Relaxed structures: Ge7SSe5Te

One point defect at a time was put into Ge7SSe5Te: Ge-on-Se antisite (site 3 of 5); Ge interstitial; H interstitial. The perfect cell has 42 atoms. Its lattice was held, and the atoms relaxed.

Ge7SSe5Te (Cm), relaxed in PBEsol:
{"group": "Cm", "cell": {"a": 6.814, "b": 3.934, "c": 23.217, "beta": 95.61}, "sites": [["Ge", "2a", 0.003, 0, 0.0074], ["Ge", "2a", 0.0755, 0.5, 0.7238], ["Ge", "2a", 0.1469, 0, 0.4339], ["Ge", "2a", 0.2174, 0.5, 0.1496], ["Ge", "2a", 0.289, 0, 0.8653], ["Ge", "2a", 0.3559, 0.5, 0.5638], ["Ge", "2a", 0.4321, 0, 0.2919], ["S", "2a", 0.4949, 0, 0.488], ["Se", "2a", 0.0687, 0, 0.2105], ["Se", "2a", 0.1407, 0.5, 0.926], ["Se", "2a", 0.2831, 0.5, 0.3528], ["Se", "2a", 0.3546, 0, 0.0682], ["Se", "2a", 0.4271, 0.5, 0.7843], ["Te", "2a", 0.2111, 0, 0.6346]]}

A neutral Ge-on-Se antisite (site 3 of 5) in Ge7SSe5Te (Cm), 42-atom cell, relaxed in PBEsol:
42
Lattice="-5.9012 -3.407 0 0 -6.8141 0 1.9671 1.1357 23.1058" pbc="T T T"
Se -3.925 -4.546 1.72
Se 0.002 -4.534 1.72
Se -1.968 -1.136 1.724
Ge -1.96 -5.687 3.131
Ge -3.944 -2.277 3.133
Ge -0.004 -2.261 3.131
Se -3.935 -6.812 4.989
Se -1.966 -3.409 4.989
Se 0.005 0.003 4.99
Ge -3.927 -4.554 6.41
Ge -0.007 -4.531 6.41
Ge -1.978 -1.142 6.409
Te -1.971 -5.676 8.433
Te -3.931 -2.27 8.439
Te 0 -2.276 8.433
Ge -3.938 -6.817 10.07
Ge -1.972 -3.409 10.07
Ge -0.003 -0.002 10.174
S 0.005 -4.644 11.785
S -4.019 -4.488 11.785
S -1.89 -1.091 11.784
Ge -1.757 -5.802 13.13
Ge -4.146 -2.394 13.122
Ge -0.002 -2.027 13.13
Ge 0.008 0.004 14.928
Se -3.934 -6.814 14.984
Se -1.967 -3.407 14.984
Ge -0.007 -4.569 16.28
Ge -3.96 -4.536 16.28
Ge -1.939 -1.119 16.271
Se -1.947 -5.69 18.242
Se -3.942 -2.276 18.239
Se 0 -2.248 18.242
Ge -3.933 -6.818 19.631
Ge -1.97 -3.403 19.631
Ge 0.002 0.001 19.621
Se -3.922 -4.542 21.54
Se 0.007 -4.533 21.54
Se -1.976 -1.141 21.535
Ge -1.972 -5.677 22.935
Ge -3.933 -2.271 22.947
Ge -0.001 -2.276 22.935

A neutral Ge interstitial in Ge7SSe5Te (Cm), 42-atom cell, relaxed in PBEsol:
43
Lattice="-5.9012 -3.407 0 0 -6.8141 0 1.9671 1.1357 23.1058" pbc="T T T"
Se -4.009 -4.571 1.516
Se -0.058 -4.575 1.511
Se -2.029 -1.185 1.517
Ge -1.958 -5.674 3.043
Ge -3.922 -2.292 2.996
Ge -0.01 -2.253 2.995
Se -3.963 -6.829 4.728
Se -0.083 -6.839 4.688
Se -2.031 -3.464 4.688
Ge -1.973 -7.89 6.181
Ge -3.885 -4.578 6.181
Ge -0.038 -4.565 6.23
Te -1.988 -5.689 7.927
Te -4.041 -9.052 8.213
Te -0.026 -2.379 8.215
Ge -3.828 -6.752 9.881
Ge -2.044 -3.289 9.885
Ge 0.065 -0.124 9.885
Ge -1.377 -5.338 11.263
S -4.308 -4.331 11.657
S -1.971 -1.565 11.658
S 0.593 -4.201 11.778
Ge -3.841 -2.337 13.122
Ge -0.011 -2.159 13.122
Ge -2.024 -5.712 13.707
Se -0.077 -6.779 15.029
Se -1.974 -3.491 15.03
Se -4.011 -6.859 15.055
Ge -1.976 -7.912 16.551
Ge -3.905 -4.571 16.551
Ge 0.012 -4.536 16.564
Se -2.031 -5.715 18.213
Se -3.986 -2.312 18.241
Se -0.062 -2.295 18.241
Ge -3.936 -6.817 19.724
Ge -1.96 -3.372 19.741
Ge 0.035 -0.013 19.741
Se -2.03 -7.985 21.429
Se -3.996 -4.579 21.429
Se -0.062 -4.578 21.423
Ge -3.925 -9.071 22.932
Ge -1.958 -5.675 22.913
Ge 0.019 -2.273 22.933

A neutral H interstitial in Ge7SSe5Te (Cm), 42-atom cell, relaxed in PBEsol:
43
Lattice="-5.9012 -3.407 0 0 -6.8141 0 1.9671 1.1357 23.1058" pbc="T T T"
Se -2.007 -7.921 1.679
Se -3.973 -4.518 1.679
Se -0.048 -4.509 1.666
Ge -3.953 -9.079 3.088
Ge -1.995 -5.66 3.074
Ge -0.033 -2.262 3.071
Se -3.998 -6.774 4.947
Se -0.063 -6.77 4.949
Se -2.049 -3.354 4.928
Ge -2.035 -7.919 6.324
Ge -3.996 -4.504 6.325
Ge -0.05 -4.516 6.35
Te -4.058 -9.01 8.359
Te -2.052 -5.63 8.428
Te -0.083 -2.215 8.427
Ge -4.034 -6.78 10.03
Ge -0.082 -6.748 10.032
Ge -2.092 -3.339 10.022
S -0.308 -4.358 11.646
S -3.91 -4.525 11.868
S -1.968 -1.159 11.866
H 0.835 -5.024 12.461
Ge -2.033 -5.71 13.109
Ge -0.017 -2.211 13.104
Ge -3.651 -2.445 13.23
Se -3.911 -6.839 14.959
Se -1.897 -3.444 15.004
Se 0.037 0.002 14.961
Ge -3.912 -4.607 16.397
Ge 0.093 -4.601 16.409
Ge -1.904 -1.135 16.398
Se -1.958 -5.682 18.232
Se -3.909 -2.281 18.244
Se 0.013 -2.27 18.229
Ge -3.892 -6.842 19.659
Ge -1.937 -3.425 19.653
Ge 0.034 -0.028 19.652
Se -1.983 -7.936 21.497
Se -3.948 -4.53 21.505
Se -0.008 -4.534 21.513
Ge -1.962 -5.685 22.911
Ge -3.931 -2.272 22.915
Ge 0.01 -2.287 22.923
